Trigonal Cd3CoNiO6 from first principles

The starting structure is that of Ca3Co2O6 (R-3c), with the Co on one of its sites replaced by Ni, and Ca replaced by Cd.

Method
VASP relaxed the atoms and the lattice in PBE+U, with PBE PAW potentials (O, Co, Ni_pv, Cd), a 520 eV cutoff, Gaussian smearing of 0.05 eV, U = 3.32 eV on Co d, U = 6.2 eV on Ni d and 4×4×4 k-points along the computed cell's own vectors. r2SCAN was run once at that geometry, with no U, from the same starting spins. The spins are collinear and spin–orbit coupling is left out, so no moment has an orbital part. An atom's moment is the part within a sphere round it, so the atoms' moments needn't add up to the cell's. In a test, such moments on V to Ni lay typically 0.2 to 0.4 μB from measured ordered moments. In a test, a search of spin orders like the one below ended with antiparallel spins for three in four known antiferromagnets, and with parallel ones for seven in eight ferromagnets.

Computing times, on virtual CPUs of a shared server
Method | k-points | Work | Runs | Total CPU time
PBE+U (VASP) | 4×4×4 | 1 cell of 22 atoms, relaxed | 29 | 20 h
r2SCAN (VASP) | 4×4×4 | 1 cell of 22 atoms, fixed geometry | 1 | 39 min
A total includes any relaxation, mostly from another method's geometry, and further runs for band edges, spin states, other properties or references, whose cells and meshes can differ.

In a metal, r2SCAN tends to overstate moments. The PBE+U formation energy is against the pure elements, each relaxed by the same method but with no U on Co or Ni. It includes the fitted corrections of Wang et al. (2021) that the Materials Project uses: −0.687 eV for each O, −1.638 eV for each Co and −2.541 eV for each Ni. In a test on known compounds, such values lay typically 0.05 eV per atom from measured enthalpies, and over 0.18 in one case of ten. It doesn't show whether the crystal is stable against other compounds.

Structure
The crystal is trigonal, R-3c (No. 167, hexagonal axes), with a = 9.675 Å, c = 10.245 Å. These and the sites are of the conventional cell, and the computed one has 22 atoms.

Element | Site | Position | Spin moment in PBE+U (μB) | Spin moment in r2SCAN (μB)
O | 36f | 0.1773, 0.0954, 0.1274 | −0.06 | 0.00
Co | 6a | 0, 0, 1/4 | −0.04 | −0.06
Ni | 6b | 0, 0, 0 | 1.44 | 1.04
Cd | 18e | 0, 0.6742, 1/4 | 0.00 | 0.01

Results
Property | Method and value
Net spin moment of the 22-atom cell | PBE+U gives 2.00 μB, r2SCAN gives 1.99 μB
Formation energy | PBE+U gives −1.151 eV/atom
Volume | PBE+U gives 12.58 Å³ per atom

In PBE+U the state given has parallel spins, and no gap or one of under 0.1 eV. Its spins started with sizes of 0.6 μB on Co and 1 μB on Ni. The crystal was first relaxed from a start with parallel spins, and one other pattern of signs was then tried at that geometry. The first state is the one given. The other had antiparallel spins that cancel, and lay 30 meV per atom of Ni above it. An order that wasn't tried may lie lower. The same was done from high starting moments on Co and Ni, which ended 6 meV per atom higher, with up to 2.6 μB on Co or Ni. The relaxation kept the symmetry of the atoms and their starting spins. Any distortions of under 0.02 Å were then averaged out.